Relaxed structures: Al2O3

In Al2O3, every Al atom was replaced by Ga or In. Each began in the structure of Al2O3, and the atoms and the lattice relaxed within its symmetry.

Al2O3 (Pnnm), relaxed in r2SCAN (VASP):
{"group": "Pnnm", "cell": {"a": 4.615, "b": 9.609, "c": 2.994}, "sites": [["Al", "4g", 0.0894, 0.1689, 0], ["O", "2a", 0, 0, 0], ["O", "4g", 0.227, 0.7215, 0]]}

Al2O3 (Pnnm), relaxed in PBEsol (Quantum ESPRESSO):
{"group": "Pnnm", "cell": {"a": 4.673, "b": 9.676, "c": 3.006}, "sites": [["Al", "4g", 0.0735, 0.17, 0], ["O", "2a", 0, 0, 0], ["O", "4g", 0.2479, 0.7259, 0]]}

Al2O3 (Pnnm), relaxed in HSE06 (VASP):
{"group": "Pnnm", "cell": {"a": 4.662, "b": 9.621, "c": 2.997}, "sites": [["Al", "4g", 0.0695, 0.1704, 0], ["O", "2a", 0, 0, 0], ["O", "4g", 0.2467, 0.2269, 0.5]]}

Ga2O3 (Pnnm), unstable to distortion according to a learned potential, relaxed in r2SCAN (VASP):
{"group": "Pnnm", "cell": {"a": 4.631, "b": 9.966, "c": 3.126}, "sites": [["Ga", "4g", 0.1395, 0.163, 0], ["O", "2a", 0, 0, 0], ["O", "4g", 0.1612, 0.7077, 0]]}

Ga2O3 (Pnnm), unstable to distortion according to a learned potential, relaxed in PBEsol (Quantum ESPRESSO):
{"group": "Pnnm", "cell": {"a": 4.66, "b": 10.012, "c": 3.123}, "sites": [["Ga", "4g", 0.1288, 0.1638, 0], ["O", "2a", 0, 0, 0], ["O", "4g", 0.1742, 0.7098, 0]]}

Ga2O3 (Pnnm), unstable to distortion according to a learned potential, relaxed in HSE06 (VASP):
{"group": "Pnnm", "cell": {"a": 4.809, "b": 10.074, "c": 3.125}, "sites": [["Ga", "4g", 0.0792, 0.1685, 0], ["O", "2a", 0, 0, 0], ["O", "4g", 0.2436, 0.7248, 0]]}

In2O3 (Pnnm), unstable to distortion according to a learned potential, relaxed in r2SCAN (VASP):
{"group": "Pnnm", "cell": {"a": 3.956, "b": 11.5, "c": 3.95}, "sites": [["In", "4g", 0.0025, 0.8305, 0], ["O", "2a", 0, 0, 0], ["O", "4g", 0.0024, 0.7498, 0.5]]}

In2O3 (Pnnm), unstable to distortion according to a learned potential, relaxed in PBEsol (Quantum ESPRESSO):
{"group": "Pnnm", "cell": {"a": 3.935, "b": 11.462, "c": 3.928}, "sites": [["In", "4g", 0.0026, 0.831, 0], ["O", "2a", 0, 0, 0], ["O", "4g", 0.0025, 0.7498, 0.5]]}

In2O3 (Pnnm), unstable to distortion according to a learned potential, relaxed in HSE06 (VASP):
{"group": "Pnnm", "cell": {"a": 3.946, "b": 11.453, "c": 3.949}, "sites": [["In", "4g", 0.0044, 0.8305, 0], ["O", "2a", 0, 0, 0], ["O", "4g", 0.0042, 0.7499, 0.5]]}

Ga2O3 (Pnnm), held on the lattice of Al2O3, relaxed in r2SCAN (VASP):
{"group": "Pnnm", "cell": {"a": 4.62, "b": 9.612, "c": 2.994}, "sites": [["Ga", "4g", 0.1813, 0.159, 0], ["O", "2a", 0, 0, 0], ["O", "4g", 0.0964, 0.6957, 0]]}

Ga2O3 (Pnnm), held on the lattice of Al2O3, relaxed in PBEsol (Quantum ESPRESSO):
{"group": "Pnnm", "cell": {"a": 4.667, "b": 9.674, "c": 3.005}, "sites": [["Ga", "4g", 0.1698, 0.1605, 0], ["O", "2a", 0, 0, 0], ["O", "4g", 0.1111, 0.6978, 0]]}

Ga2O3 (Pnnm), held on the lattice of Al2O3, relaxed in HSE06 (VASP):
{"group": "Pnnm", "cell": {"a": 4.662, "b": 9.621, "c": 2.997}, "sites": [["Ga", "4g", 0.1678, 0.1607, 0], ["O", "2a", 0, 0, 0], ["O", "4g", 0.1171, 0.6999, 0]]}
